Relaxed structures: Al3AsSb2

The amount of Ge in Al3AsSb2 was varied, by putting it in place of one Sb atom (site 2 of 2) in cells of 24 and 12 atoms. In each cell the atoms and the lattice relaxed.

Ge substituting for Sb (site 2 of 2) in Al3AsSb2 (P3m1), 12.5% Ge, relaxed in PBEsol (Quantum ESPRESSO):
{"group": "P3m1", "cell": {"a": 8.393, "c": 10.415}, "sites": [["Al", "1a", 0, 0, 0.6657], ["Al", "1b", "1/3", "2/3", 0.9865], ["Al", "1c", "2/3", "1/3", 0.3338], ["Al", "3d", 0.1556, 0.3112, 0.3369], ["Al", "3d", 0.332, 0.166, 0.9825], ["Al", "3d", 0.5006, 0.0013, 0.6791], ["As", "1b", "1/3", "2/3", 0.7503], ["As", "3d", 0.3312, 0.1656, 0.7472], ["Ge", "1a", 0, 0, 0.4291], ["Sb", "1c", "2/3", "1/3", 0.0791], ["Sb", "3d", 0.0047, 0.5023, 0.4237], ["Sb", "3d", 0.1661, 0.3322, 0.0825]]}

Ge substituting for Sb (site 2 of 2) in Al3AsSb2 (P3m1), 25% Ge, relaxed in PBEsol (Quantum ESPRESSO):
12
Lattice="0 3.6146 2.0869 0 -3.6146 2.0869 20.7624 0 0" pbc="T T T"
As 7.683 0 0
Al 10.123 0 0
As 18.197 0 0
Al 20.665 0 0
Ge 4.416 -1.205 2.087
Al 6.897 -1.205 2.087
Sb 14.798 -1.205 2.087
Al 17.459 -1.205 2.087
Sb 0.947 1.205 2.087
Al 3.63 1.205 2.087
Sb 11.154 1.205 2.087
Al 13.795 1.205 2.087
